Magnetic moments of Sr2Co2VF12 (P-1)

The starting structure is that of Ba2Cu2VF12 (P-1), with Cu replaced by Co, and Ba replaced by Sr.

Method
VASP relaxed the atoms and the lattice in PBE+U, with PBE PAW potentials (F, V_pv, Co, Sr_sv), a 520 eV cutoff, Gaussian smearing of 0.05 eV, U = 3.25 eV on V d, U = 3.32 eV on Co d and 5×4×4 k-points along the computed cell's own vectors. r2SCAN was run once at that geometry, with no U, from the same starting spins. The spins are collinear and spin–orbit coupling is left out, so no moment has an orbital part. An atom's moment is the part within a sphere round it, so the atoms' moments needn't add up to the cell's. In a test, such moments on V to Ni lay typically 0.2 to 0.4 μB from measured ordered moments. In a test, a search of spin orders like the one below ended with antiparallel spins for three in four known antiferromagnets, and with parallel ones for seven in eight ferromagnets.

Computing times, on virtual CPUs of a shared Intel Xeon server
Method | k-points | Work | Runs | Total CPU time
PBE+U (VASP) | 5×4×4 | 1 cell of 17 atoms, relaxed | 20 | 30 h
r2SCAN (VASP) | 5×4×4 | 1 cell of 17 atoms, fixed geometry | 1 | 13 h
A total includes any relaxation, mostly from another method's geometry, and further runs for band edges, spin states, other properties or references, whose cells and meshes can differ.

The PBE+U formation energy is against the pure elements, each relaxed by the same method but with no U on V or Co. It includes the fitted corrections of Wang et al. (2021) that the Materials Project uses: −0.462 eV for each F, −1.700 eV for each V and −1.638 eV for each Co. In a test on known compounds, such values lay typically 0.05 eV per atom from measured enthalpies, and over 0.18 in one case of ten. It doesn't show whether the crystal is stable against other compounds.

Structure
The crystal is triclinic (P-1). Its 17-atom cell in POSCAR format:
Sr2Co2VF12
1.0
5.4553 0.0465 0.1645
2.3014 6.766 0.1756
2.7437 2.405 6.4023
F V Co Sr
12 1 2 2
Direct
0.0405 0.2379 0.0003
0.9595 0.7621 0.9997
0.071 0.3773 0.2692
0.929 0.6227 0.7308
0.618 0.4976 0.1384
0.382 0.5024 0.8616
0.7654 0.0269 0.4518
0.2346 0.9731 0.5482
0.3375 0.3576 0.5348
0.6625 0.6424 0.4652
0.5389 0.0899 0.1146
0.4611 0.9101 0.8854
0 0.5 0
0.4508 0.2174 0.3264
0.5492 0.7826 0.6736
0.2855 0.7882 0.2962
0.7145 0.2118 0.7038

Spin moments in μB, in the same order of atoms:
PBE+U: 0.03 0.03 0.02 0.02 0.01 0.01 0.06 0.06 0.04 0.04 0.04 0.04 −0.98 2.78 2.78 0.00 0.00
r2SCAN: 0.03 0.03 0.02 0.02 0.01 0.01 0.08 0.08 0.05 0.05 0.05 0.05 −1.09 2.80 2.80 0.00 0.00

Results
Net spin moment of the 17-atom cell: PBE+U gives 5.00 μB, r2SCAN gives 5.00 μB
Formation energy: PBE+U gives −3.192 eV/atom
Volume: PBE+U gives 13.60 Å³ per atom

In PBE+U the state given has antiparallel spins that don't cancel, and a gap at the computed k-points. Its spins started with sizes of 3 μB on V and 4 μB on Co. The crystal was first relaxed from a start with parallel spins, and two other patterns of signs were then tried at that geometry. The lower lay 4 meV per atom of Co or V below the first state, so it was relaxed in its turn and is the one given. The first had parallel spins, with a net moment of 7.00 μB for this cell. So small a difference leaves the true order open. The same was done from low starting moments on Co, which ended 120 meV per atom higher, with up to 1.0 μB on Co. The relaxation kept the symmetry of the atoms and their starting spins. Any distortions of under 0.02 Å were then averaged out.